GaAl4N5 (C2/m)

The starting structure is that of AlN (Fm-3m), with 1/5 of the Al replaced by Ga in one ordered arrangement.

How was it computed?
We optimised the atoms and lattice with plane-wave PBE in VASP, keeping the symmetry. For comparison we relaxed it with the machine-learned potential SevenNet-0.

Computing times, on virtual CPUs of a shared server
Method | k-points | One run
PBE (VASP) | 9×9×9 | 4.2 min on 1 CPU
SevenNet-0 | n/a | under 1 s on 1 CPU
One run is the wall time to compute the 10-atom cell from scratch, at fixed geometry with those k-points, plus any analysis of its bands, orbitals and charges, which differs between methods.

Where are the atoms?
The crystal is monoclinic (C2/m). Its primitive cell in POSCAR format:
GaAl4N5
1.0
0 -2.9071 0
-4.8219 1.4536 0.0004
-1.3146 1.4536 -6.2018
N Al Ga
5 4 1
Direct
0.3966 0.6887 0.1046
0.2028 0.1004 0.3051
0 0.5 0.5
0.7972 0.8996 0.6949
0.6034 0.3113 0.8954
0.599 0.7977 0.4004
0.401 0.2023 0.5996
0.2002 0.6024 0.798
0.7998 0.3976 0.202
0 0 0

Al has 6 N at 2.03 to 2.07 Å; Ga has 6 N at 2.09 to 2.10 Å.

What is known of its stability?
At 0 K, PBE finds no imaginary vibration at the zone centre.

What does the calculation predict?
Property | Method and value
Band gap (eV) | PBE gives 3.25
Formation energy (eV/atom) | PBE gives −0.970, SevenNet-0 gives −1.057
Volume per atom (Å³) | PBE gives 8.69, SevenNet-0 gives 8.54
Bulk modulus (GPa) | PBE gives 244, SevenNet-0 gives 263
Harmonic-mean electron mass (m_e) | PBE gives 0.401
Shear modulus (GPa) | PBE gives 193, SevenNet-0 gives 155
Highest TO phonon at Γ (cm⁻¹) | PBE gives 722, SevenNet-0 gives 745

In PBE the gap is indirect; the valence edge is mainly N p; the conduction edge is mainly Ga s and Al s.